Relaxed structures: MgInAlO4

In MgInAlO4, every In atom was replaced by Sc, Ga or Lu. Each began in the structure of MgInAlO4, and the atoms and the lattice relaxed within its symmetry.

MgInAlO4 (Imma), relaxed in HSE06:
{"group": "Imma", "cell": {"a": 5.914, "b": 6.126, "c": 8.571}, "sites": [["Al", "4c", 0.25, 0.25, 0.25], ["In", "4a", 0, 0, 0], ["Mg", "4e", 0, 0.25, 0.6202], ["O", "8h", 0, 0.0333, 0.2505], ["O", "8i", 0.2461, 0.25, 0.027]]}

MgInAlO4 (Imma), relaxed in r2SCAN+D3(BJ):
{"group": "Imma", "cell": {"a": 5.897, "b": 6.108, "c": 8.571}, "sites": [["Al", "4c", 0.25, 0.25, 0.25], ["In", "4a", 0, 0, 0], ["Mg", "4e", 0, 0.25, 0.6211], ["O", "8h", 0, 0.0331, 0.2507], ["O", "8i", 0.2477, 0.25, 0.0273]]}

MgScAlO4 (Imma), relaxed in HSE06:
{"group": "Imma", "cell": {"a": 5.856, "b": 6.06, "c": 8.415}, "sites": [["Al", "4d", 0.25, 0.25, 0.75], ["Mg", "4e", 0, 0.25, 0.379], ["O", "8h", 0, 0.0329, 0.7519], ["O", "8i", 0.2377, 0.25, 0.9776], ["Sc", "4a", 0, 0, 0]]}

MgScAlO4 (Imma), relaxed in r2SCAN+D3(BJ):
{"group": "Imma", "cell": {"a": 5.838, "b": 6.042, "c": 8.405}, "sites": [["Al", "4c", 0.25, 0.25, 0.25], ["Mg", "4e", 0, 0.25, 0.6219], ["O", "8h", 0, 0.0327, 0.2483], ["O", "8i", 0.239, 0.25, 0.0224], ["Sc", "4a", 0, 0, 0]]}

MgGaAlO4 (Imma), relaxed in HSE06:
{"group": "Imma", "cell": {"a": 5.762, "b": 5.839, "c": 8.223}, "sites": [["Al", "4c", 0.25, 0.25, 0.25], ["Ga", "4a", 0, 0, 0], ["Mg", "4e", 0, 0.25, 0.6252], ["O", "8h", 0, 0.0297, 0.2418], ["O", "8i", 0.2302, 0.25, 0.0174]]}

MgGaAlO4 (Imma), relaxed in r2SCAN+D3(BJ):
{"group": "Imma", "cell": {"a": 5.748, "b": 5.824, "c": 8.206}, "sites": [["Al", "4c", 0.25, 0.25, 0.25], ["Ga", "4a", 0, 0, 0], ["Mg", "4e", 0, 0.25, 0.6256], ["O", "8h", 0, 0.0295, 0.2419], ["O", "8i", 0.2308, 0.25, 0.0172]]}

MgLuAlO4 (Imma), relaxed in PBEsol:
{"group": "Imma", "cell": {"a": 5.967, "b": 6.27, "c": 8.608}, "sites": [["Al", "4d", 0.25, 0.25, 0.75], ["Lu", "4a", 0, 0, 0], ["Mg", "4e", 0, 0.25, 0.3823], ["O", "8h", 0, 0.0353, 0.7468], ["O", "8i", 0.2456, 0.25, 0.9735]]}

MgLuAlO4 (Imma), relaxed in r2SCAN+D3(BJ):
{"group": "Imma", "cell": {"a": 5.946, "b": 6.252, "c": 8.588}, "sites": [["Al", "4d", 0.25, 0.25, 0.75], ["Lu", "4a", 0, 0, 0], ["Mg", "4e", 0, 0.25, 0.3824], ["O", "8h", 0, 0.0351, 0.7465], ["O", "8i", 0.2467, 0.25, 0.9729]]}

MgGaAlO4 (Imma), held on the lattice of MgInAlO4, relaxed in HSE06:
{"group": "Imma", "cell": {"a": 5.913, "b": 6.126, "c": 8.571}, "sites": [["Al", "4c", 0.25, 0.25, 0.25], ["Ga", "4a", 0, 0, 0], ["Mg", "4e", 0, 0.25, 0.6252], ["O", "8h", 0, 0.0335, 0.2396], ["O", "8i", 0.2272, 0.25, 0.0183]]}

MgGaAlO4 (Imma), held on the lattice of MgInAlO4, relaxed in PBEsol:
{"group": "Imma", "cell": {"a": 5.924, "b": 6.131, "c": 8.612}, "sites": [["Al", "4c", 0.25, 0.25, 0.25], ["Ga", "4a", 0, 0, 0], ["Mg", "4e", 0, 0.25, 0.6258], ["O", "8h", 0, 0.0332, 0.2399], ["O", "8i", 0.2279, 0.25, 0.0186]]}

MgGaAlO4 (Imma), held on the lattice of MgInAlO4, relaxed in r2SCAN:
{"group": "Imma", "cell": {"a": 5.918, "b": 6.128, "c": 8.591}, "sites": [["Al", "4c", 0.25, 0.25, 0.25], ["Ga", "4a", 0, 0, 0], ["Mg", "4e", 0, 0.25, 0.6256], ["O", "8h", 0, 0.0336, 0.2397], ["O", "8i", 0.2276, 0.25, 0.0184]]}

MgGaAlO4 (Imma), held on the lattice of MgInAlO4, relaxed in r2SCAN+D3(BJ):
{"group": "Imma", "cell": {"a": 5.897, "b": 6.107, "c": 8.57}, "sites": [["Al", "4c", 0.25, 0.25, 0.25], ["Ga", "4a", 0, 0, 0], ["Mg", "4e", 0, 0.25, 0.6258], ["O", "8h", 0, 0.0332, 0.2398], ["O", "8i", 0.2279, 0.25, 0.0183]]}
